Mg3B2MnO8 (Pmc21)

The starting structure is that of Mg3B2TiO8 (Pmc21), with Ti replaced by Mn.

VASP relaxed the atoms and the lattice in PBE+U, with PBE PAW potentials (B, O, Mg, Mn_pv), a 520 eV cutoff, Gaussian smearing of 0.05 eV, U = 3.9 eV on Mn d and 7×3×3 k-points along the computed cell's own vectors. r2SCAN was run once at that geometry, with no U, from the same starting spins. The spins are collinear and spin–orbit coupling is left out, so no moment has an orbital part. An atom's moment is the part within a sphere round it, so the atoms' moments needn't add up to the cell's. In a test, such moments on V to Ni lay typically 0.2 to 0.4 μB from measured ordered moments. In a test, a search of spin orders like the one below ended with antiparallel spins for three in four known antiferromagnets, and with parallel ones for seven in eight ferromagnets.

Computing times, on virtual CPUs of a shared server
Method | k-points | Work | Runs | Total CPU time
PBE+U (VASP) | 7×3×3 | 1 cell of 28 atoms, relaxed | 3 | 53 min
r2SCAN (VASP) | 7×3×3 | 1 cell of 28 atoms, fixed geometry | 1 | 34 min
A total includes any relaxation, mostly from another method's geometry, and further runs for band edges, spin states, other properties or references, whose cells and meshes can differ.

The PBE+U formation energy is against the pure elements, each relaxed by the same method but with no U on Mn. It includes the fitted corrections of Wang et al. (2021) that the Materials Project uses: −0.687 eV for each O and −1.668 eV for each Mn. In a test on known compounds, such values lay typically 0.05 eV per atom from measured enthalpies, and over 0.18 in one case of ten. It doesn't show whether the crystal is stable against other compounds.

The crystal is orthorhombic, Pmc21 (No. 26), with a = 3.079 Å, b = 9.459 Å, c = 9.350 Å. These and the sites are of the conventional cell, and the computed one has 28 atoms.

Element | Site | Position | Spin moment in PBE+U (μB) | Spin moment in r2SCAN (μB)
B | 2b | 1/2, 0.6200, 0.1644 | 0.00 | 0.00
B | 2a | 0, 0.1151, 0.3286 | 0.01 | 0.00
O | 2b | 1/2, 0.4900, 0.2426 | −0.03 | −0.01
O | 2a | 0, 0.0063, 0.7492 | 0.00 | 0.00
O | 2b | 1/2, 0.6154, 0.0196 | −0.02 | −0.01
O | 2a | 0, 0.1169, 0.4721 | −0.04 | −0.02
O | 2a | 0, 0.3678, 0.0083 | −0.14 | −0.06
O | 2b | 1/2, 0.1430, 0.0205 | −0.02 | 0.05
O | 2a | 0, 0.2521, 0.2568 | −0.07 | −0.03
O | 2b | 1/2, 0.7458, 0.2392 | −0.01 | 0.00
Mg | 2a | 0, 0.4369, 0.3970 | 0.00 | 0.00
Mg | 2b | 1/2, 0.0633, 0.6043 | 0.00 | 0.00
Mg | 2a | 0, 0.1852, 0.8767 | 0.01 | 0.01
Mn | 2b | 1/2, 0.3094, 0.1206 | 3.28 | 2.98

Property | Method and value
Net spin moment of the 28-atom cell | PBE+U gives 6.00 μB, r2SCAN gives 6.00 μB
Formation energy | PBE+U gives −2.785 eV/atom
Volume | PBE+U gives 9.72 Å³ per atom

In PBE+U the state given has parallel spins, and a gap at the computed k-points. Its spins started with sizes of 5 μB on Mn. The crystal was first relaxed from a start with parallel spins, and one other pattern of signs was then tried at that geometry. The first state is the one given. The other had antiparallel spins that cancel, and lay 2 meV per atom of Mn above it. So small a difference leaves the true order open. The relaxation kept the symmetry of the atoms and their starting spins. Any distortions of under 0.02 Å were then averaged out.